Crystal record: Li2NiCr3O8 (R-3m)

The starting structure is Materials Project mp-771776.

Method
VASP relaxed the atoms and the lattice in PBE+U, with PBE PAW potentials (Li_sv, O, Cr_pv, Ni_pv), a 520 eV cutoff, Gaussian smearing of 0.05 eV, U = 3.7 eV on Cr d, U = 6.2 eV on Ni d and 5×5×5 k-points along the computed cell's own vectors. r2SCAN was run once at that geometry, with no U, from the same starting spins. Its potential for Cr has the 3p shell in the core. The spins are collinear and spin–orbit coupling is left out, so no moment has an orbital part. An atom's moment is the part within a sphere round it, so the atoms' moments needn't add up to the cell's. In a test, such moments on V to Ni lay typically 0.2 to 0.4 μB from measured ordered moments. In a test, a search of spin orders like the one below ended with antiparallel spins for three in four known antiferromagnets, and with parallel ones for seven in eight ferromagnets.

Computing times, on virtual CPUs of a shared Intel Xeon server
Method | k-points | Work | Runs | Total CPU time
PBE+U (VASP) | 5×5×5 | 1 cell of 14 atoms, relaxed | 10 | 15 h
r2SCAN (VASP) | 5×5×5 | 1 cell of 14 atoms, fixed geometry | 1 | 25 min
A total includes any relaxation, mostly from another method's geometry, and further runs for band edges, spin states, other properties or references, whose cells and meshes can differ.

The PBE+U formation energy is against the pure elements, each relaxed by the same method but with no U on Cr or Ni. It includes the fitted corrections of Wang et al. (2021) that the Materials Project uses: −0.687 eV for each O, −1.999 eV for each Cr and −2.541 eV for each Ni. In a test on known compounds, such values lay typically 0.05 eV per atom from measured enthalpies, and over 0.18 in one case of ten. It doesn't show whether the crystal is stable against other compounds.

Structure
The crystal is trigonal (R-3m). Its 14-atom cell in JSON:
{"lattice_angstrom": [[2.93, 1.6916, 4.8561], [-2.93, 1.6916, 4.8561], [0.0, -3.3832, 4.8561]], "species": ["Li", "Li", "O", "O", "O", "O", "O", "O", "O", "O", "Cr", "Cr", "Cr", "Ni"], "fractional": [[0.1248, 0.1248, 0.1248], [0.8752, 0.8752, 0.8752], [0.2603, 0.2603, 0.2603], [0.2536, 0.708, 0.2536], [0.2536, 0.2536, 0.708], [0.708, 0.2536, 0.2536], [0.292, 0.7464, 0.7464], [0.7464, 0.7464, 0.292], [0.7464, 0.292, 0.7464], [0.7397, 0.7397, 0.7397], [0.0, 0.5, 0.5], [0.5, 0.5, 0.0], [0.5, 0.0, 0.5], [0.5, 0.5, 0.5]]}

Spin moments in μB, in the same order of atoms:
PBE+U: 0.00 0.00 0.00 −0.08 −0.08 −0.08 −0.08 −0.08 −0.08 0.00 2.24 2.24 2.24 1.71
r2SCAN: 0.00 0.00 0.00 −0.07 −0.07 −0.07 −0.07 −0.07 −0.07 0.00 2.33 2.33 2.33 1.32

Results
Property | Method and value
Net spin moment of the 14-atom cell | PBE+U gives 8.00 μB, r2SCAN gives 8.00 μB
Formation energy | PBE+U gives −2.031 eV/atom
Volume | PBE+U gives 10.32 Å³ per atom

In PBE+U the state given has parallel spins, and a gap at the computed k-points. Its spins started with sizes of 4 μB on Cr and 1 μB on Ni. The crystal was first relaxed from a start with parallel spins, and two other patterns of signs were then tried at that geometry. The first state is the one given. The nearest other had antiparallel spins that don't cancel, with a net moment of 1.89 μB for this cell, and lay 287 meV per atom of Cr or Ni above it. An order that wasn't tried may lie lower. The relaxation kept the symmetry of the atoms and their starting spins. Any distortions of under 0.02 Å were then averaged out.